Relaxed structures: Sr3Mg2

In Sr3Mg2, one Sr atom in 24 (14-fold site) was replaced by K or La. All runs used one cell of 40 atoms, in which the atoms and the lattice relaxed.

Sr3Mg2 (P4/mbm), relaxed in r2SCAN:
{"group": "P4/mbm", "cell": {"a": 9.334, "c": 4.9}, "sites": [["Mg", "4g", 0.1204, 0.3796, 0], ["Sr", "2a", 0, 0, 0], ["Sr", "4h", 0.1696, 0.6696, 0.5]]}

Sr3Mg2 (P4/mbm), relaxed in PBEsol:
{"group": "P4/mbm", "cell": {"a": 9.219, "c": 4.769}, "sites": [["Mg", "4g", 0.1221, 0.3779, 0], ["Sr", "2a", 0, 0, 0], ["Sr", "4h", 0.1687, 0.6687, 0.5]]}

Sr3Mg2 (P4/mbm), relaxed in HSE06:
{"group": "P4/mbm", "cell": {"a": 9.357, "c": 4.922}, "sites": [["Mg", "4g", 0.1207, 0.3793, 0], ["Sr", "2a", 0, 0, 0], ["Sr", "4h", 0.1695, 0.6695, 0.5]]}

K substituting for Sr (14-fold site) in Sr3Mg2 (P4/mbm), 1 in 24, relaxed in r2SCAN:
{"group": "I4/m", "cell": {"a": 13.256, "c": 19.516}, "sites": [["K", "2a", 0, 0, 0], ["Mg", "8h", 0.1285, 0.7506, 0.5], ["Mg", "8h", 0.1321, 0.7444, 0], ["Mg", "16i", 0.1294, 0.7505, 0.2493], ["Sr", "2b", 0, 0, 0.5], ["Sr", "4c", 0, 0.5, 0], ["Sr", "4d", 0, 0.5, 0.25], ["Sr", "4e", 0, 0, 0.2525], ["Sr", "16i", 0.0802, 0.2497, 0.3746], ["Sr", "16i", 0.0813, 0.2514, 0.1247]]}

K substituting for Sr (14-fold site) in Sr3Mg2 (P4/mbm), 1 in 24, relaxed in PBEsol:
{"group": "I4/m", "cell": {"a": 13.138, "c": 18.855}, "sites": [["K", "2a", 0, 0, 0], ["Mg", "8h", 0.1267, 0.7508, 0.5], ["Mg", "8h", 0.1302, 0.7448, 0], ["Mg", "16i", 0.1278, 0.7504, 0.2493], ["Sr", "2b", 0, 0, 0.5], ["Sr", "4c", 0, 0.5, 0], ["Sr", "4d", 0, 0.5, 0.25], ["Sr", "4e", 0, 0, 0.2521], ["Sr", "16i", 0.0813, 0.2496, 0.3744], ["Sr", "16i", 0.0824, 0.2515, 0.1247]]}

K substituting for Sr (14-fold site) in Sr3Mg2 (P4/mbm), 1 in 24, relaxed in HSE06:
{"group": "I4/m", "cell": {"a": 13.299, "c": 19.565}, "sites": [["K", "2a", 0, 0, 0], ["Mg", "8h", 0.128, 0.7506, 0.5], ["Mg", "8h", 0.1316, 0.7444, 0], ["Mg", "16i", 0.129, 0.7505, 0.2494], ["Sr", "2b", 0, 0, 0.5], ["Sr", "4c", 0, 0.5, 0], ["Sr", "4d", 0, 0.5, 0.25], ["Sr", "4e", 0, 0, 0.2521], ["Sr", "16i", 0.0804, 0.2496, 0.3746], ["Sr", "16i", 0.0815, 0.2513, 0.1246]]}

La substituting for Sr (14-fold site) in Sr3Mg2 (P4/mbm), 1 in 24, relaxed in r2SCAN:
{"group": "I4/m", "cell": {"a": 13.084, "c": 19.791}, "sites": [["La", "2a", 0, 0, 0], ["Mg", "8h", 0.1253, 0.7579, 0], ["Mg", "8h", 0.1321, 0.7481, 0.5], ["Mg", "16i", 0.1297, 0.7495, 0.2519], ["Sr", "2b", 0, 0, 0.5], ["Sr", "4c", 0, 0.5, 0], ["Sr", "4d", 0, 0.5, 0.25], ["Sr", "4e", 0, 0, 0.2516], ["Sr", "16i", 0.0781, 0.2445, 0.1252], ["Sr", "16i", 0.0814, 0.2519, 0.3763]]}

La substituting for Sr (14-fold site) in Sr3Mg2 (P4/mbm), 1 in 24, relaxed in PBEsol:
{"group": "I4/m", "cell": {"a": 12.875, "c": 19.405}, "sites": [["La", "2a", 0, 0, 0], ["Mg", "8h", 0.124, 0.7579, 0], ["Mg", "8h", 0.1303, 0.748, 0.5], ["Mg", "16i", 0.1282, 0.7493, 0.2519], ["Sr", "2b", 0, 0, 0.5], ["Sr", "4c", 0, 0.5, 0], ["Sr", "4d", 0, 0.5, 0.25], ["Sr", "4e", 0, 0, 0.251], ["Sr", "16i", 0.0786, 0.2443, 0.125], ["Sr", "16i", 0.0822, 0.2516, 0.3764]]}

La substituting for Sr (14-fold site) in Sr3Mg2 (P4/mbm), 1 in 24, relaxed in HSE06:
{"group": "I4/m", "cell": {"a": 13.1, "c": 19.929}, "sites": [["La", "2a", 0, 0, 0], ["Mg", "8h", 0.1245, 0.7587, 0], ["Mg", "8h", 0.132, 0.7481, 0.5], ["Mg", "16i", 0.1294, 0.7494, 0.252], ["Sr", "2b", 0, 0, 0.5], ["Sr", "4c", 0, 0.5, 0], ["Sr", "4d", 0, 0.5, 0.25], ["Sr", "4e", 0, 0, 0.2517], ["Sr", "16i", 0.0781, 0.2442, 0.1252], ["Sr", "16i", 0.0816, 0.252, 0.3764]]}
